Relaxed structures: MoN

In MoN, one Mo atom in 18 was replaced by Fe, Nb or In. All runs used one cell of 36 atoms, in which the atoms and the lattice relaxed.

Fe substituting for Mo in MoN (P3m1), 1 in 18, spin-polarized, relaxed in r2SCAN:
{"group": "R3m", "cell": {"a": 8.576, "c": 16.996}, "sites": [["Fe", "3a", 0, 0, 0.3339], ["Mo", "3a", 0, 0, 0.0008], ["Mo", "3a", 0, 0, 0.1693], ["Mo", "3a", 0, 0, 0.4985], ["Mo", "3a", 0, 0, 0.666], ["Mo", "3a", 0, 0, 0.8329], ["Mo", "18c", 0, 0.3343, 0.3332], ["Mo", "18c", 0.0008, 0.3339, 0.8333], ["N", "9b", 0.221, 0.1105, 0.0833], ["N", "9b", 0.2214, 0.1107, 0.915], ["N", "9b", 0.2216, 0.4433, 0.915], ["N", "9b", 0.2218, 0.4435, 0.0863], ["N", "9b", 0.2218, 0.4435, 0.2513], ["N", "9b", 0.2218, 0.4435, 0.4156]]}

Fe substituting for Mo in MoN (P3m1), 1 in 18, spin-polarized, relaxed in PBEsol:
{"group": "R3m", "cell": {"a": 8.522, "c": 16.889}, "sites": [["Fe", "3a", 0, 0, 0.6668], ["Mo", "3a", 0, 0, 0.1662], ["Mo", "3a", 0, 0, 0.3343], ["Mo", "3a", 0, 0, 0.5028], ["Mo", "3a", 0, 0, 0.8314], ["Mo", "3a", 0, 0, 0.9991], ["Mo", "18c", 0.0004, 0.3335, 0], ["Mo", "18c", 0.0008, 0.3338, 0.1666], ["N", "9b", 0.2211, 0.1106, 0.4166], ["N", "9b", 0.2213, 0.1106, 0.249], ["N", "9b", 0.2217, 0.4433, 0.5844], ["N", "9b", 0.2217, 0.4434, 0.2484], ["N", "9b", 0.2217, 0.4435, 0.7491], ["N", "9b", 0.2219, 0.4438, 0.4192]]}

Nb substituting for Mo in MoN (P3m1), 1 in 18, relaxed in r2SCAN:
{"group": "R3m", "cell": {"a": 8.601, "c": 17.05}, "sites": [["Mo", "3a", 0, 0, 0.0001], ["Mo", "3a", 0, 0, 0.1667], ["Mo", "3a", 0, 0, 0.3333], ["Mo", "3a", 0, 0, 0.4994], ["Mo", "3a", 0, 0, 0.8341], ["Mo", "18c", 0.0003, 0.3334, 0.8334], ["Mo", "18c", 0.0014, 0.3335, 0], ["N", "9b", 0.2218, 0.4436, 0.4169], ["N", "9b", 0.2218, 0.4436, 0.2506], ["N", "9b", 0.2219, 0.111, 0.0829], ["N", "9b", 0.2221, 0.1111, 0.249], ["N", "9b", 0.2222, 0.1111, 0.9165], ["N", "9b", 0.2222, 0.1111, 0.4172], ["Nb", "3a", 0, 0, 0.6668]]}

Nb substituting for Mo in MoN (P3m1), 1 in 18, relaxed in PBEsol:
{"group": "R3m", "cell": {"a": 8.55, "c": 16.953}, "sites": [["Mo", "3a", 0, 0, 0.0002], ["Mo", "3a", 0, 0, 0.1667], ["Mo", "3a", 0, 0, 0.3333], ["Mo", "3a", 0, 0, 0.4995], ["Mo", "3a", 0, 0, 0.834], ["Mo", "18c", 0.0002, 0.3333, 0.8334], ["Mo", "18c", 0.0014, 0.3335, 0], ["N", "9b", 0.2217, 0.4434, 0.4169], ["N", "9b", 0.2217, 0.4435, 0.2505], ["N", "9b", 0.222, 0.111, 0.0829], ["N", "9b", 0.2221, 0.1111, 0.4171], ["N", "9b", 0.2221, 0.1111, 0.2491], ["N", "9b", 0.2222, 0.1111, 0.9165], ["Nb", "3a", 0, 0, 0.6668]]}

Nb substituting for Mo in MoN (P3m1), 1 in 18, relaxed in HSE06:
{"group": "R3m", "cell": {"a": 8.535, "c": 16.932}, "sites": [["Mo", "3a", 0, 0, 0], ["Mo", "3a", 0, 0, 0.1662], ["Mo", "3a", 0, 0, 0.5006], ["Mo", "3a", 0, 0, 0.6667], ["Mo", "3a", 0, 0, 0.8335], ["Mo", "18c", 0.0005, 0.3334, 0.5], ["Mo", "18c", 0.0015, 0.3335, 0.6667], ["N", "9b", 0.2218, 0.4435, 0.9175], ["N", "9b", 0.2218, 0.4435, 0.0836], ["N", "9b", 0.2219, 0.1109, 0.7493], ["N", "9b", 0.222, 0.111, 0.9155], ["N", "9b", 0.2221, 0.111, 0.0841], ["N", "9b", 0.2222, 0.4444, 0.2497], ["Nb", "3a", 0, 0, 0.3336]]}

In substituting for Mo in MoN (P3m1), 1 in 18, relaxed in r2SCAN:
{"group": "R3m", "cell": {"a": 8.62, "c": 17.174}, "sites": [["In", "3a", 0, 0, 0.6678], ["Mo", "3a", 0, 0, 0.0014], ["Mo", "3a", 0, 0, 0.1658], ["Mo", "3a", 0, 0, 0.3337], ["Mo", "3a", 0, 0, 0.4988], ["Mo", "3a", 0, 0, 0.8367], ["Mo", "18c", 0.0004, 0.3325, 0.1664], ["Mo", "18c", 0.0011, 0.3407, 0.6661], ["N", "9b", 0.2191, 0.4381, 0.244], ["N", "9b", 0.2198, 0.4395, 0.4247], ["N", "9b", 0.2201, 0.1101, 0.2461], ["N", "9b", 0.2214, 0.1107, 0.4163], ["N", "9b", 0.2219, 0.1109, 0.92], ["N", "9b", 0.222, 0.444, 0.7491]]}

In substituting for Mo in MoN (P3m1), 1 in 18, relaxed in PBEsol:
{"group": "R3m", "cell": {"a": 8.57, "c": 17.074}, "sites": [["In", "3a", 0, 0, 0.3343], ["Mo", "3a", 0, 0, 0.0003], ["Mo", "3a", 0, 0, 0.1655], ["Mo", "3a", 0, 0, 0.5031], ["Mo", "3a", 0, 0, 0.6677], ["Mo", "3a", 0, 0, 0.8325], ["Mo", "18c", 0.0003, 0.3323, 0.8331], ["Mo", "18c", 0.0006, 0.3398, 0.3329], ["N", "9b", 0.2186, 0.4371, 0.9106], ["N", "9b", 0.2194, 0.4387, 0.0912], ["N", "9b", 0.2202, 0.1101, 0.9133], ["N", "9b", 0.2216, 0.1108, 0.0831], ["N", "9b", 0.2221, 0.4442, 0.4156], ["N", "9b", 0.2222, 0.1111, 0.5863]]}

In substituting for Mo in MoN (P3m1), 1 in 18, relaxed in HSE06:
{"group": "R3m", "cell": {"a": 8.554, "c": 17.065}, "sites": [["In", "3a", 0, 0, 0.6683], ["Mo", "3a", 0, 0, 0.0021], ["Mo", "3a", 0, 0, 0.1661], ["Mo", "3a", 0, 0, 0.3347], ["Mo", "3a", 0, 0, 0.4998], ["Mo", "3a", 0, 0, 0.8367], ["Mo", "18c", 0.0003, 0.3324, 0.1662], ["Mo", "18c", 0.0008, 0.3417, 0.6658], ["N", "9b", 0.219, 0.4379, 0.2445], ["N", "9b", 0.2197, 0.4394, 0.4246], ["N", "9b", 0.22, 0.11, 0.245], ["N", "9b", 0.2207, 0.1104, 0.4166], ["N", "9b", 0.2212, 0.1106, 0.9203], ["N", "9b", 0.2218, 0.4436, 0.749]]}
